NaSnAs (P63mc)

NaSnAs was derived from NaSnP (P63mc) by replacing P by As.

How was it computed?
The geometry is from PBEsol (VASP, 520 eV cutoff) under symmetry constraints. Single-point runs followed with G0W0@PBE (ABINIT).

Computing times, on virtual CPUs of a shared Intel Xeon server
Method | k-points | One run
PBEsol (VASP) | 7×7×2 | not given
SCAN (GPAW) | 7×7×2 | 3.8 min on 2 CPUs
HSE06@PBE (GPAW) | 4×4×1 | 46 s on 2 CPUs
G0W0@PBE (ABINIT) | 3×3×1 | not given
One run is the wall time to compute the 6-atom cell from scratch, at fixed geometry with those k-points, plus any analysis of its bands, orbitals and charges, which differs between methods.

The G0W0@PBE k-mesh misses a band edge, which was reached by a step of 0.16 eV along the PBEsol bands. The thermal expansion is from quasi-harmonic theory to first order, for the perfect crystal. Against 85 measured crystals, PBEsol's mean coefficient was typically 8% off in insulators and 12% in metals, mostly too low, and one time in ten a quarter off or more. The phonons were computed in supercells, with k-meshes of their own.

Where are the atoms?
data_NaSnAs
_symmetry_space_group_name_H-M 'P63mc'
_symmetry_Int_Tables_number 186
_cell_length_a 4.003
_cell_length_b 4.003
_cell_length_c 11.665
_cell_angle_alpha 90
_cell_angle_beta 90
_cell_angle_gamma 120
loop_
_atom_site_label
_atom_site_fract_x
_atom_site_fract_y
_atom_site_fract_z
Na1 0.3333 0.6667 0.2823
As1 0.6667 0.3333 0.1134
Sn1 0 0 0.4951

What does the calculation predict?
Property | Method and value
Band gap (eV) | PBEsol gives 0.21, G0W0@PBE gives 0.57
Formation energy (eV/atom) | PBEsol gives −0.313
Volume per atom (Å³) | PBEsol gives 26.98
Mean linear thermal expansion coefficient at 300 K (10⁻⁶/K) | PBEsol gives 18.9

What has been measured?
The measured lattice constant a is 4.015 Å at 300 K (Ochs et al., 2021), while PBEsol gives 4.003 Å. The measured lattice constant c is 11.766 Å at 300 K (Ochs et al., 2021), while PBEsol gives 11.665 Å. The measured volume per atom is 27.38 Å³ at 300 K (Ochs et al., 2021), while PBEsol gives 26.98 Å³. The measured band gap is 0.65 eV (Ochs et al., 2021), while G0W0@PBE gives 0.57 eV.

What is known of its stability?
At 0 K, PBEsol finds no imaginary vibration at the zone centre.